Relaxed structures: Mg4Y5Zn

Films of Mg4Y5Zn were cut with (110) or (101) faces. Each has the bulk's composition, and bare surfaces. Indices refer to the conventional cell of the ordered crystal (P4/mmm). On the cubic axes of the simpler crystal in which Mg and Zn aren't told apart, (110) is of the type {110} and (101) is of the type {510}. The in-plane lattice was held at the bulk's, and all atoms relaxed.

The (110) surface of Mg4Y5Zn (P4/mmm), 10.3 Å film, relaxed in r2SCAN:
40
Lattice="19.171 0 0 0 5.2744 0 0 0 20.7494" pbc="T T F"
Mg 1.937 0 6.371
Mg 5.887 0 6.409
Mg 13.284 0 6.409
Mg 17.234 0 6.371
Y 0 2.637 6.522
Y 3.917 2.637 6.486
Y 15.254 2.637 6.486
Zn 9.585 0 6.625
Y 7.881 2.637 6.653
Y 11.29 2.637 6.653
Y 0 0 9.022
Y 3.894 0 8.987
Y 15.277 0 8.987
Y 7.855 0 9.082
Y 11.316 0 9.082
Mg 1.964 2.637 9.1
Mg 5.81 2.637 9.11
Mg 13.361 2.637 9.11
Mg 17.207 2.637 9.1
Zn 9.585 2.637 9.163
Mg 1.964 0 11.649
Mg 5.81 0 11.64
Zn 9.585 0 11.587
Mg 13.361 0 11.64
Mg 17.207 0 11.649
Y 0 2.637 11.728
Y 7.855 2.637 11.667
Y 11.316 2.637 11.667
Y 3.894 2.637 11.763
Y 15.277 2.637 11.763
Y 7.881 0 14.096
Y 11.29 0 14.096
Zn 9.585 2.637 14.125
Y 0 0 14.227
Y 3.917 0 14.264
Y 15.254 0 14.264
Mg 5.887 2.637 14.34
Mg 13.284 2.637 14.34
Mg 1.937 2.637 14.379
Mg 17.234 2.637 14.379

The (110) surface of Mg4Y5Zn (P4/mmm), 10.3 Å film, relaxed in PBEsol:
40
Lattice="19.1526 0 0 0 5.1663 0 0 0 20.7494" pbc="T T F"
Mg 1.94 0 6.428
Mg 17.212 0 6.428
Mg 5.882 0 6.485
Mg 13.271 0 6.485
Y 0 2.583 6.614
Y 3.91 2.583 6.595
Y 15.242 2.583 6.595
Zn 9.576 0 6.69
Y 7.885 2.583 6.712
Y 11.267 2.583 6.712
Y 0 0 9.034
Y 3.888 0 9.02
Y 15.264 0 9.02
Y 7.857 0 9.103
Y 11.296 0 9.103
Mg 1.954 2.583 9.131
Mg 5.823 2.583 9.13
Mg 13.33 2.583 9.13
Mg 17.199 2.583 9.131
Zn 9.576 2.583 9.182
Mg 1.954 0 11.619
Mg 5.823 0 11.62
Zn 9.576 0 11.568
Mg 13.33 0 11.62
Mg 17.199 0 11.619
Y 7.857 2.583 11.647
Y 11.296 2.583 11.647
Y 0 2.583 11.715
Y 3.888 2.583 11.73
Y 15.264 2.583 11.73
Y 7.885 0 14.038
Y 11.267 0 14.038
Y 0 0 14.136
Zn 9.576 2.583 14.06
Y 3.91 0 14.154
Y 15.242 0 14.154
Mg 1.94 2.583 14.321
Mg 5.882 2.583 14.265
Mg 13.271 2.583 14.265
Mg 17.212 2.583 14.321

The (101) surface of Mg4Y5Zn (P4/mmm), 10.8 Å film, relaxed in r2SCAN:
30
Lattice="19.5302 0 0 0 3.7296 0 0 0 23.1396" pbc="T T F"
Mg 1.645 1.865 6.077
Y 11.051 0 6.888
Mg 5.209 1.865 7.115
Y 14.856 0 7.344
Y 18.732 0 7.765
Y 2.847 0 8.364
Zn 9.445 1.865 8.425
Mg 12.734 1.865 8.883
Y 7.24 0 9.242
Mg 16.547 1.865 9.384
Mg 0.732 1.865 9.974
Mg 4.656 1.865 10.438
Y 10.581 0 10.484
Y 14.335 0 11.005
Y 18.159 0 11.57
Zn 8.394 1.865 11.57
Y 2.453 0 12.135
Y 6.207 0 12.655
Mg 12.132 1.865 12.702
Mg 16.056 1.865 13.165
Mg 0.241 1.865 13.755
Y 9.548 0 13.897
Mg 4.053 1.865 14.257
Zn 7.343 1.865 14.714
Y 13.941 0 14.775
Y 17.586 0 15.374
Y 1.932 0 15.796
Mg 11.579 1.865 16.024
Y 5.737 0 16.251
Mg 15.143 1.865 17.063

The (101) surface of Mg4Y5Zn (P4/mmm), 10.8 Å film, relaxed in PBEsol:
30
Lattice="19.4979 0 0 0 3.6531 0 0 0 23.1396" pbc="T T F"
Mg 1.795 1.827 6.34
Y 11.013 0 6.857
Mg 5.349 1.827 7.126
Y 14.867 0 7.361
Y 18.808 0 7.865
Zn 9.177 1.827 8.261
Y 3.101 0 8.607
Mg 12.704 1.827 8.847
Y 7.056 0 9.399
Mg 16.568 1.827 9.368
Mg 0.827 1.827 10.045
Y 10.438 0 10.278
Mg 4.681 1.827 10.765
Y 14.337 0 10.894
Y 18.129 0 11.57
Zn 8.38 1.827 11.57
Y 2.423 0 12.245
Mg 12.079 1.827 12.375
Y 6.322 0 12.862
Mg 15.933 1.827 13.095
Y 9.704 0 13.741
Mg 0.192 1.827 13.772
Mg 4.056 1.827 14.293
Y 13.66 0 14.533
Zn 7.583 1.827 14.878
Y 17.45 0 15.274
Y 1.893 0 15.779
Mg 11.411 1.827 16.013
Y 5.747 0 16.283
Mg 14.965 1.827 16.8
